Relaxed structures: Zr4TaNb3N8

In Zr4TaNb3N8, one N atom in 16 (next to 3 Nb, 1 Ta and 2 Zr) was replaced by C or S. All runs used one cell of 32 atoms, in which the atoms and the lattice relaxed.

Zr4TaNb3N8 (Amm2), relaxed in r2SCAN:
{"group": "Amm2", "cell": {"a": 5.53, "b": 6.144, "c": 10.655}, "sites": [["N", "4c", 0.2494, 0, 0.0003], ["N", "4c", 0.2518, 0, 0.4978], ["N", "8f", 0.2516, 0.2468, 0.2507], ["Nb", "2a", 0, 0, 0.1663], ["Nb", "2a", 0, 0, 0.6672], ["Nb", "2b", 0.5, 0, 0.8338], ["Ta", "2b", 0.5, 0, 0.3337], ["Zr", "4d", 0, 0.2494, 0.9161], ["Zr", "4e", 0.5, 0.2497, 0.0838]]}

Zr4TaNb3N8 (Amm2), relaxed in PBEsol:
{"group": "Amm2", "cell": {"a": 5.475, "b": 6.108, "c": 10.594}, "sites": [["N", "4c", 0.2496, 0, 0.0002], ["N", "4c", 0.2513, 0, 0.4983], ["N", "8f", 0.2512, 0.2476, 0.2506], ["Nb", "2a", 0, 0, 0.1661], ["Nb", "2a", 0, 0, 0.6666], ["Nb", "2b", 0.5, 0, 0.8342], ["Ta", "2b", 0.5, 0, 0.3339], ["Zr", "4d", 0, 0.2495, 0.9161], ["Zr", "4e", 0.5, 0.2497, 0.0838]]}

Zr4TaNb3N8 (Amm2), relaxed in HSE06:
{"group": "Amm2", "cell": {"a": 5.486, "b": 6.118, "c": 10.609}, "sites": [["N", "4c", 0.2492, 0, 0.0004], ["N", "4c", 0.2518, 0, 0.498], ["N", "8f", 0.2513, 0.2471, 0.2506], ["Nb", "2a", 0, 0, 0.1663], ["Nb", "2a", 0, 0, 0.6676], ["Nb", "2b", 0.5, 0, 0.8334], ["Ta", "2b", 0.5, 0, 0.3338], ["Zr", "4d", 0, 0.2491, 0.916], ["Zr", "4e", 0.5, 0.25, 0.0838]]}

C substituting for N (next to 3 Nb, 1 Ta and 2 Zr) in Zr4TaNb3N8 (Amm2), 1 in 16, relaxed in r2SCAN:
32
Lattice="0 -6.1607 -0.0002 5.5262 3.0805 5.358 -5.506 3.0805 5.337" pbc="T T T"
Zr -0.001 -4.626 0.892
Zr 0.008 -1.537 0.869
N -1.385 -4.597 2.652
N 1.394 -4.603 2.667
N -1.389 -1.563 2.66
C 1.388 -1.55 2.673
Nb 0.028 -0.015 3.55
Nb 0.033 -3.067 3.561
Zr -2.743 -1.541 4.443
Zr -2.737 1.542 4.443
Zr 2.761 -1.542 4.484
Zr 2.77 1.539 4.462
N -4.132 -3.075 5.323
N -1.366 -3.08 5.342
N 4.15 -3.08 5.351
N -4.119 -0.007 5.351
N -1.379 0.001 5.369
N 1.401 0.005 5.386
N 4.138 0 5.379
N 1.389 3.075 5.359
Zr 0 -1.543 6.247
Zr 0.006 1.544 6.248
Ta -2.773 0.01 7.126
Ta 2.775 0.002 7.135
Nb -2.767 3.065 7.129
Nb 2.775 3.081 7.135
N -1.371 -1.52 8.022
N 1.403 -1.519 8.016
N -1.364 1.52 8.013
N 1.404 1.52 8.016
Nb 0.014 0.002 8.912
Nb 0.015 3.08 8.902

C substituting for N (next to 3 Nb, 1 Ta and 2 Zr) in Zr4TaNb3N8 (Amm2), 1 in 16, relaxed in PBEsol:
32
Lattice="0.0001 -6.1251 -0.0002 5.4711 3.0626 5.3239 -5.4535 3.0628 5.3054" pbc="T T T"
Zr 0 -4.597 0.887
Zr 0.006 -1.529 0.869
N -1.372 -4.577 2.638
N -1.376 -1.548 2.644
N 1.378 -4.581 2.653
C 1.373 -1.537 2.657
Nb 0.027 -3.053 3.542
Nb 0.024 -0.01 3.536
Zr -2.718 -1.532 4.418
Zr -2.714 1.533 4.417
Zr 2.741 1.532 4.432
Zr 2.735 -1.533 4.451
N -4.091 -3.058 5.295
N -1.354 -3.062 5.31
N 4.108 -3.063 5.319
N -4.082 -0.006 5.315
N -1.364 0.001 5.33
N 1.383 0.004 5.345
N 4.099 0 5.339
N 1.374 3.058 5.325
Zr 0.001 -1.534 6.208
Zr 0.005 1.534 6.207
Ta -2.743 0.007 7.081
Ta 2.745 0.001 7.088
Nb -2.738 3.052 7.08
Nb 2.745 3.063 7.086
N -1.356 -1.516 7.974
N 1.386 -1.515 7.968
N -1.349 1.516 7.967
N 1.386 1.516 7.968
Nb 0.012 0.002 8.861
Nb 0.014 3.062 8.854

C substituting for N (next to 3 Nb, 1 Ta and 2 Zr) in Zr4TaNb3N8 (Amm2), 1 in 16, relaxed in HSE06:
32
Lattice="-0.0002 -6.1327 -0.0004 5.4843 3.0669 5.3348 -5.4634 3.0665 5.3133" pbc="T T T"
Zr -0.002 -4.608 0.89
Zr 0.008 -1.528 0.865
N -1.373 -4.577 2.642
N 1.382 -4.584 2.657
N -1.376 -1.557 2.651
C 1.376 -1.542 2.663
Nb 0.035 -3.052 3.549
Nb 0.025 -0.015 3.531
Zr -2.723 -1.529 4.422
Zr -2.715 1.532 4.423
Zr 2.75 1.529 4.44
Zr 2.74 -1.533 4.464
N -4.101 -3.061 5.298
N -1.353 -3.066 5.316
N 4.12 -3.065 5.325
N -4.087 -0.007 5.327
N -1.369 0.001 5.344
N 1.377 3.061 5.332
N 1.39 0.005 5.36
N 4.107 0 5.354
Zr -0.001 -1.538 6.221
Zr 0.008 1.541 6.222
Ta -2.752 0.01 7.089
Ta 2.754 0.003 7.099
Nb -2.744 3.05 7.102
Nb 2.753 3.07 7.11
N -1.359 -1.513 7.987
N 1.391 -1.513 7.983
N -1.352 1.513 7.978
N 1.392 1.515 7.982
Nb 0.014 0.003 8.876
Nb 0.016 3.068 8.858

S substituting for N (next to 3 Nb, 1 Ta and 2 Zr) in Zr4TaNb3N8 (Amm2), 1 in 16, relaxed in r2SCAN:
32
Lattice="0.0008 -6.1978 -0.0008 5.6193 3.0989 5.3879 -5.5886 3.1003 5.3554" pbc="T T T"
Zr -0.088 -1.548 0.799
Zr 0.026 -4.651 0.903
N -1.457 -1.575 2.649
N -1.43 -4.629 2.654
N 1.42 -4.625 2.681
S 1.411 -1.544 2.694
Nb -0.077 -3.188 3.64
Nb -0.079 0.103 3.637
Zr -2.798 -1.551 4.437
Zr 2.793 1.55 4.479
Zr -2.818 1.553 4.457
Zr 2.909 -1.556 4.584
N -4.188 -3.092 5.348
N -1.381 -3.099 5.363
N -4.171 -0.005 5.376
N -1.394 0.001 5.39
N 1.428 0.006 5.41
N 4.208 -0.002 5.407
N 1.411 3.093 5.38
N 4.223 3.096 5.382
Zr 0.051 -1.553 6.274
Zr 0.029 1.554 6.299
Ta -2.693 -0.098 7.089
Nb -2.699 3.194 7.085
Ta 2.803 0.009 7.186
Nb 2.801 3.087 7.185
N -1.358 -1.528 8.059
N 1.433 -1.528 8.052
N -1.332 1.528 8.066
N 1.432 1.528 8.053
Nb 0.046 0.013 8.935
Nb 0.047 3.087 8.926

S substituting for N (next to 3 Nb, 1 Ta and 2 Zr) in Zr4TaNb3N8 (Amm2), 1 in 16, relaxed in PBEsol:
32
Lattice="0.0016 -6.16 -0.0004 5.5536 3.0789 5.3551 -5.5308 3.0817 5.3299" pbc="T T T"
Zr -0.083 -1.538 0.796
Zr 0.024 -4.622 0.9
N -1.417 -4.605 2.64
N -1.432 -1.559 2.64
N 1.402 -4.602 2.667
S 1.391 -1.535 2.678
Nb -0.079 -3.164 3.622
Nb -0.081 0.097 3.62
Zr -2.769 -1.542 4.416
Zr -2.787 1.543 4.438
Zr 2.761 1.54 4.45
Zr 2.869 -1.547 4.554
N -4.144 -3.073 5.322
N -1.37 -3.08 5.336
N -4.133 -0.005 5.344
N -1.379 0.001 5.357
N 1.406 0.005 5.375
N 4.16 -0.003 5.371
N 1.393 3.074 5.351
N 4.171 3.077 5.35
Zr 0.043 -1.543 6.238
Zr 0.024 1.543 6.263
Nb -2.673 3.167 7.049
Ta -2.666 -0.091 7.055
Ta 2.768 0.006 7.14
Nb 2.766 3.069 7.138
N -1.342 -1.525 8.022
N 1.411 -1.524 8.01
N -1.331 1.523 8.022
N 1.41 1.523 8.01
Nb 0.039 0.01 8.893
Nb 0.039 3.071 8.886

S substituting for N (next to 3 Nb, 1 Ta and 2 Zr) in Zr4TaNb3N8 (Amm2), 1 in 16, relaxed in HSE06:
32
Lattice="0.0023 -6.169 -0.0005 5.5758 3.0829 5.3645 -5.5458 3.087 5.331" pbc="T T T"
Zr -0.085 -1.539 0.797
Zr 0.025 -4.631 0.9
N -1.419 -4.609 2.64
N -1.442 -1.564 2.639
N 1.408 -4.607 2.671
S 1.398 -1.538 2.683
Nb -0.077 -3.176 3.623
Nb -0.078 0.101 3.617
Zr -2.774 -1.542 4.419
Zr -2.796 1.546 4.436
Zr 2.773 1.54 4.459
Zr 2.886 -1.551 4.561
N -4.151 -3.077 5.327
N -1.369 -3.085 5.339
N -4.136 -0.004 5.352
N -1.381 0.001 5.364
N 1.413 0.005 5.38
N 4.176 -0.003 5.382
N 1.395 3.077 5.352
N 4.191 3.081 5.357
Zr 0.051 -1.548 6.248
Zr 0.027 1.547 6.27
Ta -2.669 -0.099 7.06
Nb -2.678 3.178 7.057
Ta 2.779 0.012 7.153
Nb 2.778 3.071 7.157
N -1.341 -1.524 8.029
N 1.422 -1.524 8.017
N -1.322 1.522 8.031
N 1.42 1.524 8.019
Nb 0.05 0.016 8.895
Nb 0.048 3.072 8.883
